Relaxed structures: NbAs2

Superlattices of NbAs2 and MoAs2 were built with (010) interfaces. Each has n planes of Nb and then n of Mo, and n was varied. Each stands free: its atoms and lattice relaxed, so the two kinds of layer share one in-plane lattice. The two pure crystals are given unstrained, in the same structure.

NbAs2 (C2/m), relaxed in r2SCAN:
{"group": "C2/m", "cell": {"a": 9.375, "b": 3.416, "c": 7.841, "beta": 119.46}, "sites": [["As", "4i", 0.0949, 0.5, 0.895], ["As", "4i", 0.1406, 0, 0.5287], ["Nb", "4i", 0.1573, 0, 0.1965]]}

NbMoAs4 (P2/m), 1 + 1 superlattice, relaxed in r2SCAN:
{"group": "P2/m", "cell": {"a": 7.784, "b": 3.376, "c": 8.67, "beta": 112.05}, "sites": [["As", "2m", 0.2972, 0, 0.3993], ["As", "2m", 0.3833, 0, 0.8583], ["As", "2n", 0.1109, 0.5, 0.6458], ["As", "2n", 0.1974, 0.5, 0.0906], ["Mo", "2m", 0.0428, 0, 0.8447], ["Nb", "2n", 0.4573, 0.5, 0.6577]]}

NbMoAs4 (P2/m), 1 + 1 superlattice, relaxed in PBEsol:
{"group": "P2/m", "cell": {"a": 7.74, "b": 3.313, "c": 8.648, "beta": 112.06}, "sites": [["As", "2m", 0.2943, 0, 0.3986], ["As", "2m", 0.383, 0, 0.8582], ["As", "2n", 0.1114, 0.5, 0.6461], ["As", "2n", 0.2011, 0.5, 0.0915], ["Mo", "2m", 0.0435, 0, 0.8456], ["Nb", "2n", 0.457, 0.5, 0.6566]]}

NbMoAs4 (P2/c), 2 + 2 superlattice, relaxed in PBEsol:
{"group": "P2/c", "cell": {"a": 7.696, "b": 6.674, "c": 9.186, "beta": 119.22}, "sites": [["As", "4g", 0.1065, 0.3816, 0.6519], ["As", "4g", 0.1088, 0.132, 0.1559], ["As", "4g", 0.4682, 0.1294, 0.6058], ["As", "4g", 0.4693, 0.3784, 0.1048], ["Mo", "4g", 0.1977, 0.3787, 0.4035], ["Nb", "4g", 0.1966, 0.128, 0.9073]]}
